Relaxed structures: ZrTa3Ir4Si4

One point defect at a time was put into ZrTa3Ir4Si4: Ta vacancy (next to 6 Ir, 5 Si, 2 Ta and 2 Zr); Ir vacancy (site 3 of 4). The perfect cell has 24 atoms. Its lattice was held, and the atoms relaxed.

ZrTa3Ir4Si4 (Pm), relaxed in r2SCAN:
{"group": "Pm", "cell": {"a": 6.437, "b": 3.823, "c": 7.304, "beta": 90.19}, "sites": [["Ir", "1a", 0.3552, 0, 0.4336], ["Ir", "1a", 0.8533, 0, 0.0667], ["Ir", "1b", 0.1475, 0.5, 0.938], ["Ir", "1b", 0.646, 0.5, 0.5628], ["Si", "1a", 0.2302, 0, 0.123], ["Si", "1a", 0.7281, 0, 0.374], ["Si", "1b", 0.275, 0.5, 0.6213], ["Si", "1b", 0.7646, 0.5, 0.8806], ["Ta", "1a", 0.4767, 0, 0.828], ["Ta", "1b", 0.0233, 0.5, 0.3226], ["Ta", "1b", 0.5219, 0.5, 0.1731], ["Zr", "1a", 0.9783, 0, 0.6763]]}

ZrTa3Ir4Si4 (Pm), relaxed in PBEsol:
{"group": "Pm", "cell": {"a": 6.4, "b": 3.816, "c": 7.284, "beta": 90.17}, "sites": [["Ir", "1a", 0.1477, 0, 0.939], ["Ir", "1a", 0.6461, 0, 0.5618], ["Ir", "1b", 0.3549, 0.5, 0.4346], ["Ir", "1b", 0.8529, 0.5, 0.0655], ["Si", "1a", 0.2734, 0, 0.6222], ["Si", "1a", 0.7642, 0, 0.8796], ["Si", "1b", 0.2312, 0.5, 0.1233], ["Si", "1b", 0.7294, 0.5, 0.3738], ["Ta", "1a", 0.0236, 0, 0.3227], ["Ta", "1a", 0.5226, 0, 0.1738], ["Ta", "1b", 0.4764, 0.5, 0.8271], ["Zr", "1b", 0.9777, 0.5, 0.6766]]}

ZrTa3Ir4Si4 (Pm), relaxed in r2SCAN+D3(BJ):
{"group": "Pm", "cell": {"a": 6.409, "b": 3.806, "c": 7.278, "beta": 90.19}, "sites": [["Ir", "1a", 0.1476, 0, 0.9379], ["Ir", "1a", 0.6462, 0, 0.5628], ["Ir", "1b", 0.355, 0.5, 0.4338], ["Ir", "1b", 0.8532, 0.5, 0.0664], ["Si", "1a", 0.2746, 0, 0.6216], ["Si", "1a", 0.7644, 0, 0.8803], ["Si", "1b", 0.2304, 0.5, 0.1232], ["Si", "1b", 0.7285, 0.5, 0.3738], ["Ta", "1a", 0.0234, 0, 0.3229], ["Ta", "1a", 0.5221, 0, 0.173], ["Ta", "1b", 0.4766, 0.5, 0.8281], ["Zr", "1b", 0.9781, 0.5, 0.6761]]}

A neutral Ta vacancy (next to 6 Ir, 5 Si, 2 Ta and 2 Zr) in ZrTa3Ir4Si4 (Pm), 24-atom cell, relaxed in r2SCAN:
23
Lattice="-6.4368 3.8231 -0.0108 6.4368 3.8231 0.0108 -0.0124 -3.8231 -7.3041" pbc="T T T"
Ir 0.909 -1.912 -6.78
Ir 1.012 1.912 -6.83
Si -1.565 -1.912 -6.561
Si -1.41 1.912 -6.373
Ta 3.084 -0.084 -6.056
Ta -3.353 0.084 -6.067
Ta -0.186 -0.1 -4.941
Ta -0.186 3.923 -4.941
Si 1.756 1.912 -4.609
Si -4.652 1.912 -4.532
Ir -2.221 1.912 -4.155
Ir 4.189 1.912 -4.156
Ir 2.224 0.057 -3.24
Ir 2.224 3.766 -3.24
Si -1.882 0.05 -2.675
Si -1.882 3.773 -2.675
Zr 0.089 5.735 -2.361
Zr 0.124 1.912 -2.296
Ta 3.357 1.912 -1.23
Si -4.854 3.778 -0.914
Si 1.582 3.868 -0.903
Ir 5.498 3.786 -0.418
Ir -0.939 3.86 -0.429

A neutral Ta vacancy (next to 6 Ir, 5 Si, 2 Ta and 2 Zr) in ZrTa3Ir4Si4 (Pm), 24-atom cell, relaxed in PBEsol:
23
Lattice="-6.3996 3.8158 -0.0093 6.3996 3.8158 0.0093 -0.0106 -3.8158 -7.284" pbc="T T T"
Ir 0.91 -1.908 -6.777
Ir 1.006 1.908 -6.818
Si -1.573 -1.908 -6.549
Si -1.409 1.908 -6.349
Ta 3.065 -0.072 -6.031
Ta -3.335 0.072 -6.04
Ta -0.187 -0.106 -4.924
Ta -0.187 3.922 -4.924
Si 1.731 1.908 -4.595
Si -4.629 1.908 -4.526
Ir -2.209 1.908 -4.136
Ir 4.166 1.908 -4.135
Ir 2.213 0.056 -3.236
Ir 2.213 3.76 -3.236
Si -1.861 0.054 -2.661
Si -1.861 3.762 -2.661
Zr 0.093 5.724 -2.358
Zr 0.131 1.908 -2.292
Ta 3.345 1.908 -1.236
Si -4.819 3.768 -0.917
Si 1.58 3.863 -0.907
Ir 5.47 3.777 -0.414
Ir -0.929 3.854 -0.423

A neutral Ta vacancy (next to 6 Ir, 5 Si, 2 Ta and 2 Zr) in ZrTa3Ir4Si4 (Pm), 24-atom cell, relaxed in r2SCAN+D3(BJ):
23
Lattice="-6.409 3.8063 -0.0108 6.409 3.8063 0.0108 -0.0123 -3.8063 -7.2784" pbc="T T T"
Ir 0.907 -1.903 -6.762
Ir 1.01 1.903 -6.808
Si -1.561 -1.903 -6.538
Si -1.409 1.903 -6.35
Ta 3.07 -0.076 -6.034
Ta -3.339 0.076 -6.045
Ta -0.185 -0.095 -4.921
Ta -0.185 3.902 -4.921
Si 1.742 1.903 -4.589
Si -4.635 1.903 -4.522
Ir -2.213 1.903 -4.137
Ir 4.171 1.903 -4.139
Ir 2.215 0.054 -3.227
Ir 2.215 3.752 -3.227
Si -1.872 0.053 -2.662
Si -1.872 3.754 -2.662
Zr 0.09 5.709 -2.356
Zr 0.125 1.903 -2.289
Ta 3.344 1.903 -1.228
Si -4.83 3.76 -0.913
Si 1.579 3.853 -0.903
Ir -0.935 3.843 -0.429
Ir 5.474 3.769 -0.418

A neutral Ir vacancy (site 3 of 4) in ZrTa3Ir4Si4 (Pm), 24-atom cell, relaxed in r2SCAN:
23
Lattice="-6.4368 3.8231 -0.0108 6.4368 3.8231 0.0108 -0.0124 -3.8231 -7.3041" pbc="T T T"
Ir 0.918 -1.912 -6.81
Ir 0.968 1.912 -6.835
Si -1.503 -1.912 -6.426
Si -1.496 1.912 -6.269
Ta 3.077 -0.061 -6.003
Ta -3.359 0.061 -6.014
Ta -0.144 -0.022 -4.992
Ta -0.144 3.845 -4.992
Si 1.722 1.912 -4.577
Si -4.589 1.912 -4.545
Ir 4.145 1.912 -4.146
Ir 2.25 0.013 -3.183
Ir 2.25 3.81 -3.183
Si -1.824 0.108 -2.851
Si -1.824 3.715 -2.851
Zr 0.114 5.735 -2.352
Zr 0.091 1.912 -2.35
Ta -3.07 1.912 -1.241
Ta 3.42 1.912 -1.237
Si -4.913 3.849 -0.873
Si 1.524 3.797 -0.863
Ir -0.953 3.848 -0.467
Ir 5.483 3.798 -0.456

A neutral Ir vacancy (site 3 of 4) in ZrTa3Ir4Si4 (Pm), 24-atom cell, relaxed in PBEsol:
23
Lattice="-6.3996 3.8158 -0.0093 6.3996 3.8158 0.0093 -0.0106 -3.8158 -7.284" pbc="T T T"
Ir 0.924 -1.908 -6.799
Ir 0.956 1.908 -6.82
Si -1.497 -1.908 -6.411
Si -1.496 1.908 -6.218
Ta -3.344 0.049 -5.996
Ta 3.056 -0.049 -5.987
Ta -0.137 -0.034 -4.978
Ta -0.137 3.849 -4.978
Si 1.705 1.908 -4.567
Si -4.547 1.908 -4.529
Ir 4.126 1.908 -4.127
Ir 2.235 0.017 -3.179
Ir 2.235 3.799 -3.179
Si -1.806 0.121 -2.849
Si -1.806 3.694 -2.849
Zr 0.112 5.724 -2.352
Zr 0.098 1.908 -2.337
Ta -3.055 1.908 -1.239
Ta 3.41 1.908 -1.239
Si -4.886 3.838 -0.877
Si 1.514 3.794 -0.868
Ir -0.955 3.846 -0.459
Ir 5.445 3.786 -0.45

A neutral Ir vacancy (site 3 of 4) in ZrTa3Ir4Si4 (Pm), 24-atom cell, relaxed in r2SCAN+D3(BJ):
23
Lattice="-6.409 3.8063 -0.0108 6.409 3.8063 0.0108 -0.0123 -3.8063 -7.2784" pbc="T T T"
Ir 0.916 -1.903 -6.786
Ir 0.963 1.903 -6.812
Si -1.497 -1.903 -6.403
Si -1.493 1.903 -6.236
Ta 3.064 -0.058 -5.98
Ta -3.345 0.058 -5.991
Ta -0.144 -0.021 -4.973
Ta -0.144 3.827 -4.973
Si 1.713 1.903 -4.562
Si -4.567 1.903 -4.531
Ir 4.13 1.903 -4.128
Ir 2.24 0.012 -3.172
Ir 2.24 3.794 -3.172
Si -1.815 0.115 -2.845
Si -1.815 3.692 -2.845
Zr 0.092 1.903 -2.343
Zr 0.112 5.709 -2.347
Ta -3.058 1.903 -1.237
Ta 3.408 1.903 -1.232
Si -4.891 3.832 -0.872
Si 1.518 3.78 -0.861
Ir -0.951 3.833 -0.467
Ir 5.458 3.78 -0.456
